Relaxed structures: Zn3SSeTe

A uniaxial stress strained Zn3SSeTe along [010]. Positive strain is tensile. Indices refer to the conventional cell of the ordered crystal (Imm2). On the tetragonal axes of the simpler crystal in which S and Se aren't told apart, [010] is of the type <100>. The atoms and the rest of the lattice relaxed, so that the only stress is the imposed one.

Zn3SSeTe (Imm2), -3% uniaxial strain along [010], relaxed in r2SCAN (VASP):
{"group": "Imm2", "cell": {"a": 3.941, "b": 4.061, "c": 17.346}, "sites": [["S", "2a", 0, 0, 0.0887], ["Se", "2a", 0, 0, 0.7437], ["Te", "2a", 0, 0, 0.4202], ["Zn", "2b", 0, 0.5, 0.1602], ["Zn", "2b", 0, 0.5, 0.5134], ["Zn", "2b", 0, 0.5, 0.8238]]}

Zn3SSeTe (Imm2), -3% uniaxial strain along [010], relaxed in PBEsol (VASP):
{"group": "Imm2", "cell": {"a": 3.915, "b": 4.035, "c": 17.275}, "sites": [["S", "2a", 0, 0, 0.0886], ["Se", "2a", 0, 0, 0.7438], ["Te", "2a", 0, 0, 0.4203], ["Zn", "2b", 0, 0.5, 0.1601], ["Zn", "2b", 0, 0.5, 0.5134], ["Zn", "2b", 0, 0.5, 0.8238]]}

Zn3SSeTe (Imm2), -1.5% uniaxial strain along [010], relaxed in r2SCAN (VASP):
{"group": "Imm2", "cell": {"a": 4.002, "b": 4.061, "c": 17.199}, "sites": [["S", "2b", 0, 0.5, 0.0884], ["Se", "2b", 0, 0.5, 0.7432], ["Te", "2b", 0, 0.5, 0.4198], ["Zn", "2a", 0, 0, 0.1607], ["Zn", "2a", 0, 0, 0.5139], ["Zn", "2a", 0, 0, 0.8241]]}

Zn3SSeTe (Imm2), -1.5% uniaxial strain along [010], relaxed in PBEsol (VASP):
{"group": "Imm2", "cell": {"a": 3.975, "b": 4.035, "c": 17.125}, "sites": [["S", "2a", 0, 0, 0.0883], ["Se", "2a", 0, 0, 0.7432], ["Te", "2a", 0, 0, 0.4198], ["Zn", "2b", 0, 0.5, 0.1605], ["Zn", "2b", 0, 0.5, 0.514], ["Zn", "2b", 0, 0.5, 0.8242]]}

Zn3SSeTe (Imm2), +1.5% uniaxial strain along [010], relaxed in r2SCAN (VASP):
{"group": "Imm2", "cell": {"a": 4.062, "b": 4.123, "c": 16.895}, "sites": [["S", "2a", 0, 0, 0.4122], ["Se", "2a", 0, 0, 0.7579], ["Te", "2a", 0, 0, 0.081], ["Zn", "2b", 0, 0.5, 0.1751], ["Zn", "2b", 0, 0.5, 0.485], ["Zn", "2b", 0, 0.5, 0.8388]]}

Zn3SSeTe (Imm2), +1.5% uniaxial strain along [010], relaxed in PBEsol (VASP):
{"group": "Imm2", "cell": {"a": 4.036, "b": 4.096, "c": 16.815}, "sites": [["S", "2b", 0, 0.5, 0.4124], ["Se", "2b", 0, 0.5, 0.7579], ["Te", "2b", 0, 0.5, 0.081], ["Zn", "2a", 0, 0, 0.175], ["Zn", "2a", 0, 0, 0.4849], ["Zn", "2a", 0, 0, 0.8388]]}

Zn3SSeTe (Imm2), +3% uniaxial strain along [010], relaxed in r2SCAN (VASP):
{"group": "Imm2", "cell": {"a": 4.064, "b": 4.184, "c": 16.738}, "sites": [["S", "2a", 0, 0, 0.4125], ["Se", "2a", 0, 0, 0.7585], ["Te", "2a", 0, 0, 0.0813], ["Zn", "2b", 0, 0.5, 0.1748], ["Zn", "2b", 0, 0.5, 0.4844], ["Zn", "2b", 0, 0.5, 0.8386]]}

Zn3SSeTe (Imm2), +3% uniaxial strain along [010], relaxed in PBEsol (VASP):
{"group": "Imm2", "cell": {"a": 4.037, "b": 4.157, "c": 16.652}, "sites": [["S", "2a", 0, 0, 0.4126], ["Se", "2a", 0, 0, 0.7585], ["Te", "2a", 0, 0, 0.0814], ["Zn", "2b", 0, 0.5, 0.1747], ["Zn", "2b", 0, 0.5, 0.4843], ["Zn", "2b", 0, 0.5, 0.8386]]}

Zn3SSeTe (Imm2), +3% uniaxial strain along [010], other dimensions held, relaxed in r2SCAN (VASP):
{"group": "Imm2", "cell": {"a": 4.061, "b": 4.184, "c": 17.046}, "sites": [["S", "2a", 0, 0, 0.4126], ["Se", "2a", 0, 0, 0.7582], ["Te", "2a", 0, 0, 0.0813], ["Zn", "2b", 0, 0.5, 0.1746], ["Zn", "2b", 0, 0.5, 0.4849], ["Zn", "2b", 0, 0.5, 0.8384]]}

Zn3SSeTe (Imm2), +3% uniaxial strain along [010], other dimensions held, relaxed in PBEsol (VASP):
{"group": "Imm2", "cell": {"a": 4.035, "b": 4.157, "c": 16.972}, "sites": [["S", "2b", 0, 0.5, 0.4127], ["Se", "2b", 0, 0.5, 0.7582], ["Te", "2b", 0, 0.5, 0.0814], ["Zn", "2a", 0, 0, 0.1745], ["Zn", "2a", 0, 0, 0.4848], ["Zn", "2a", 0, 0, 0.8384]]}
